Relaxed structures: Ca2Au3Zn4Al

In Ca2Au3Zn4Al, one Zn atom in 12 (site 1 of 3) was replaced by Ag or Cd. All runs used one cell of 30 atoms, in which the atoms and the lattice relaxed.

Ca2Au3Zn4Al (C222), relaxed in PBEsol (our DFT code):
{"group": "C222", "cell": {"a": 5.765, "b": 5.783, "c": 11.469}, "sites": [["Al", "2b", 0, 0.5, 0], ["Au", "2a", 0, 0, 0], ["Au", "4k", 0.25, 0.25, 0.6412], ["Ca", "4k", 0.25, 0.25, 0.2483], ["Zn", "2c", 0, 0.5, 0.5], ["Zn", "2d", 0, 0, 0.5], ["Zn", "4k", 0.25, 0.25, 0.8606]]}

Ca2Au3Zn4Al (C222), relaxed in optPBE-vdW (VASP):
{"group": "C222", "cell": {"a": 5.899, "b": 5.901, "c": 11.69}, "sites": [["Al", "2b", 0, 0.5, 0], ["Au", "2a", 0, 0, 0], ["Au", "4k", 0.25, 0.25, 0.643], ["Ca", "4k", 0.25, 0.25, 0.2469], ["Zn", "2c", 0, 0.5, 0.5], ["Zn", "2d", 0, 0, 0.5], ["Zn", "4k", 0.25, 0.25, 0.862]]}

Ca2Au3Zn4Al (C222), relaxed in r2SCAN (our DFT code):
{"group": "C222", "cell": {"a": 5.838, "b": 5.846, "c": 11.444}, "sites": [["Al", "2b", 0, 0.5, 0], ["Au", "2a", 0, 0, 0], ["Au", "4k", 0.25, 0.25, 0.6404], ["Ca", "4k", 0.25, 0.25, 0.2476], ["Zn", "2c", 0, 0.5, 0.5], ["Zn", "2d", 0, 0, 0.5], ["Zn", "4k", 0.25, 0.25, 0.8618]]}

Ca2Au3Zn4Al (C222), relaxed in HSE06 (our DFT code):
{"group": "C222", "cell": {"a": 5.885, "b": 5.898, "c": 11.571}, "sites": [["Al", "2b", 0, 0.5, 0], ["Au", "2a", 0, 0, 0], ["Au", "4k", 0.25, 0.25, 0.6412], ["Ca", "4k", 0.25, 0.25, 0.2465], ["Zn", "2c", 0, 0.5, 0.5], ["Zn", "2d", 0, 0, 0.5], ["Zn", "4k", 0.25, 0.25, 0.8619]]}

Ag substituting for Zn (site 1 of 3) in Ca2Au3Zn4Al (C222), 1 in 12, relaxed in PBEsol (our DFT code):
{"group": "C222", "cell": {"a": 5.75, "b": 17.375, "c": 11.559}, "sites": [["Ag", "2c", 0, 0.5, 0.5], ["Al", "2b", 0, 0.5, 0], ["Al", "4g", 0, 0.1678, 0], ["Au", "2a", 0, 0, 0], ["Au", "4g", 0, 0.3325, 0], ["Au", "4k", 0.25, 0.25, 0.359], ["Au", "8l", 0.2351, 0.0873, 0.6461], ["Ca", "4k", 0.25, 0.25, 0.754], ["Ca", "8l", 0.2446, 0.4174, 0.248], ["Zn", "2d", 0, 0, 0.5], ["Zn", "4h", 0, 0.1684, 0.5], ["Zn", "4h", 0, 0.3364, 0.5], ["Zn", "4k", 0.25, 0.25, 0.1407], ["Zn", "8l", 0.2484, 0.0836, 0.8626]]}

Ag substituting for Zn (site 1 of 3) in Ca2Au3Zn4Al (C222), 1 in 12, relaxed in optPBE-vdW (VASP):
{"group": "C222", "cell": {"a": 5.877, "b": 17.729, "c": 11.794}, "sites": [["Ag", "2c", 0, 0.5, 0.5], ["Al", "2b", 0, 0.5, 0], ["Al", "4g", 0, 0.1681, 0], ["Au", "2a", 0, 0, 0], ["Au", "4g", 0, 0.332, 0], ["Au", "4k", 0.25, 0.25, 0.3576], ["Au", "8l", 0.2349, 0.0872, 0.6485], ["Ca", "4k", 0.25, 0.25, 0.7555], ["Ca", "8l", 0.2448, 0.4174, 0.2464], ["Zn", "2d", 0, 0, 0.5], ["Zn", "4h", 0, 0.1679, 0.5], ["Zn", "4h", 0, 0.3369, 0.5], ["Zn", "4k", 0.25, 0.25, 0.1399], ["Zn", "8l", 0.2491, 0.0836, 0.8644]]}

Ag substituting for Zn (site 1 of 3) in Ca2Au3Zn4Al (C222), 1 in 12, relaxed in r2SCAN (our DFT code):
{"group": "C222", "cell": {"a": 5.83, "b": 17.577, "c": 11.521}, "sites": [["Ag", "2c", 0, 0.5, 0.5], ["Al", "2b", 0, 0.5, 0], ["Al", "4g", 0, 0.1681, 0], ["Au", "2a", 0, 0, 0], ["Au", "4g", 0, 0.3322, 0], ["Au", "4k", 0.25, 0.25, 0.3603], ["Au", "8l", 0.235, 0.0873, 0.6458], ["Ca", "4k", 0.25, 0.25, 0.7548], ["Ca", "8l", 0.2456, 0.4172, 0.246], ["Zn", "2d", 0, 0, 0.5], ["Zn", "4h", 0, 0.1679, 0.5], ["Zn", "4h", 0, 0.3363, 0.5], ["Zn", "4k", 0.25, 0.25, 0.1396], ["Zn", "8l", 0.2489, 0.0837, 0.8645]]}

Ag substituting for Zn (site 1 of 3) in Ca2Au3Zn4Al (C222), 1 in 12, relaxed in HSE06 (our DFT code):
{"group": "C222", "cell": {"a": 5.868, "b": 17.733, "c": 11.661}, "sites": [["Ag", "2c", 0, 0.5, 0.5], ["Al", "2b", 0, 0.5, 0], ["Al", "4g", 0, 0.1687, 0], ["Au", "2a", 0, 0, 0], ["Au", "4g", 0, 0.3319, 0], ["Au", "4k", 0.25, 0.25, 0.3597], ["Au", "8l", 0.2353, 0.0871, 0.6469], ["Ca", "4k", 0.25, 0.25, 0.7554], ["Ca", "8l", 0.2452, 0.4173, 0.245], ["Zn", "2d", 0, 0, 0.5], ["Zn", "4h", 0, 0.1677, 0.5], ["Zn", "4h", 0, 0.3369, 0.5], ["Zn", "4k", 0.25, 0.25, 0.1402], ["Zn", "8l", 0.2484, 0.084, 0.8647]]}

Cd substituting for Zn (site 1 of 3) in Ca2Au3Zn4Al (C222), 1 in 12, relaxed in PBEsol (our DFT code):
{"group": "C222", "cell": {"a": 5.783, "b": 17.4, "c": 11.542}, "sites": [["Al", "2b", 0, 0.5, 0], ["Al", "4g", 0, 0.1668, 0], ["Au", "2a", 0, 0, 0], ["Au", "4g", 0, 0.3332, 0], ["Au", "4k", 0.25, 0.25, 0.3565], ["Au", "8l", 0.2356, 0.0882, 0.6452], ["Ca", "4k", 0.25, 0.25, 0.7554], ["Ca", "8l", 0.2459, 0.4169, 0.246], ["Cd", "2c", 0, 0.5, 0.5], ["Zn", "2d", 0, 0, 0.5], ["Zn", "4h", 0, 0.1697, 0.5], ["Zn", "4h", 0, 0.3322, 0.5], ["Zn", "4k", 0.25, 0.25, 0.1383], ["Zn", "8l", 0.2489, 0.0832, 0.8625]]}

Cd substituting for Zn (site 1 of 3) in Ca2Au3Zn4Al (C222), 1 in 12, relaxed in optPBE-vdW (VASP):
{"group": "C222", "cell": {"a": 5.916, "b": 17.75, "c": 11.772}, "sites": [["Al", "2b", 0, 0.5, 0], ["Al", "4g", 0, 0.1671, 0], ["Au", "2a", 0, 0, 0], ["Au", "4g", 0, 0.3328, 0], ["Au", "4k", 0.25, 0.25, 0.355], ["Au", "8l", 0.2352, 0.0881, 0.6477], ["Ca", "4k", 0.25, 0.25, 0.7565], ["Ca", "8l", 0.2462, 0.4168, 0.2444], ["Cd", "2c", 0, 0.5, 0.5], ["Zn", "2d", 0, 0, 0.5], ["Zn", "4h", 0, 0.169, 0.5], ["Zn", "4h", 0, 0.3322, 0.5], ["Zn", "4k", 0.25, 0.25, 0.1375], ["Zn", "8l", 0.2495, 0.0832, 0.8643]]}

Cd substituting for Zn (site 1 of 3) in Ca2Au3Zn4Al (C222), 1 in 12, relaxed in r2SCAN (our DFT code):
{"group": "C222", "cell": {"a": 5.854, "b": 17.58, "c": 11.53}, "sites": [["Al", "2b", 0, 0.5, 0], ["Al", "4g", 0, 0.1668, 0], ["Au", "2a", 0, 0, 0], ["Au", "4g", 0, 0.3331, 0], ["Au", "4k", 0.25, 0.25, 0.3571], ["Au", "8l", 0.2358, 0.0882, 0.6448], ["Ca", "4k", 0.25, 0.25, 0.7558], ["Ca", "8l", 0.2467, 0.4167, 0.245], ["Cd", "2c", 0, 0.5, 0.5], ["Zn", "2d", 0, 0, 0.5], ["Zn", "4h", 0, 0.1695, 0.5], ["Zn", "4h", 0, 0.332, 0.5], ["Zn", "4k", 0.25, 0.25, 0.1371], ["Zn", "8l", 0.2492, 0.0832, 0.8637]]}

Cd substituting for Zn (site 1 of 3) in Ca2Au3Zn4Al (C222), 1 in 12, relaxed in HSE06 (our DFT code):
{"group": "C222", "cell": {"a": 5.901, "b": 17.741, "c": 11.653}, "sites": [["Al", "2b", 0, 0.5, 0], ["Al", "4g", 0, 0.167, 0], ["Au", "2a", 0, 0, 0], ["Au", "4g", 0, 0.333, 0], ["Au", "4k", 0.25, 0.25, 0.3567], ["Au", "8l", 0.2367, 0.0879, 0.6455], ["Ca", "4k", 0.25, 0.25, 0.7565], ["Ca", "8l", 0.2468, 0.4168, 0.2442], ["Cd", "2c", 0, 0.5, 0.5], ["Zn", "2d", 0, 0, 0.5], ["Zn", "4h", 0, 0.169, 0.5], ["Zn", "4h", 0, 0.3322, 0.5], ["Zn", "4k", 0.25, 0.25, 0.1373], ["Zn", "8l", 0.249, 0.0833, 0.8638]]}
